Crystal record: CaSe3 (Cmcm)

CaSe3 was built from BaSe3 (Cmcm) by replacing Ba by Ca.

How was it computed?
r2SCAN: meta-GGA DFT (our DFT code), gave the structure
HSE06: hybrid DFT (VASP), relaxed for itself
PBEsol: plane-wave DFT (our DFT code), relaxed for itself
PET-OMat-S+D3(BJ): machine-learned potential, relaxed for itself

Computing times, on virtual CPUs of a shared AMD EPYC server
Method | k-points | One run
r2SCAN (our DFT code) | 4×4×4 | 42 s on 1 CPU
r2SCAN (GPAW) | 4×4×4 | not given
PBEsol (our DFT code) | 4×4×4 | 21 s on 1 CPU
r2SCAN+rVV10 (VASP) | 4×4×4 | not given
TM (VASP) | 4×4×4 | not given
HSE12s (our DFT code) | 3×3×3 | 51 s on 1 CPU
HSE06 (VASP) | 3×3×3 | not given
PET-OMat-S+D3(BJ) | n/a | under 1 s on 1 CPU
One run is the wall time to compute the 8-atom cell from scratch, at fixed geometry with those k-points, plus any analysis of its bands, orbitals and charges, which differs between methods. Semilocal runs correct the energies, forces and stresses of HSE12s (our DFT code) and HSE06 (VASP) for a coarse k-mesh, and a single run's time leaves them out.

A machine-learned potential finds that this structure, once disturbed, distorts and gains at least 77 meV per atom. The HSE06 k-mesh is coarse, which can put its gap about 0.1 eV off.

Where are the atoms?
Orthorhombic, Cmcm (No. 63), with a = 8.238 Å, b = 9.568 Å, c = 5.517 Å
Se 4c (0, 0.298, 1/4), 8g (0.210, 0.130, 1/4)
Ca 4c (0, 0.157, 3/4)

What does the calculation predict?
Property | r2SCAN | HSE06 | PBEsol | PET-OMat-S+D3(BJ)
Band gap (eV) | 0.03 | 0.72 | 0.00 | n/a
Formation energy (eV/atom) | −0.958 | −0.918 | −0.829 | −0.846
Volume per atom (Å³) | 27.18 | 27.44 | 25.64 | 24.97
Harmonic-mean electron mass (m_e) | n/a | 0.225 | n/a | n/a
Harmonic-mean hole mass (m_e) | n/a | 0.36 | n/a | n/a

The r2SCAN gap is so narrow that the bands may be crossed or inverted. Local-orbital PBEsol+D3(BJ) in the program SIESTA has no result, as its relaxation didn't settle in 14 steps.

What is known of its stability?
At 0 K, r2SCAN finds it unstable, with imaginary vibration at the zone centre (down to 41i cm⁻¹).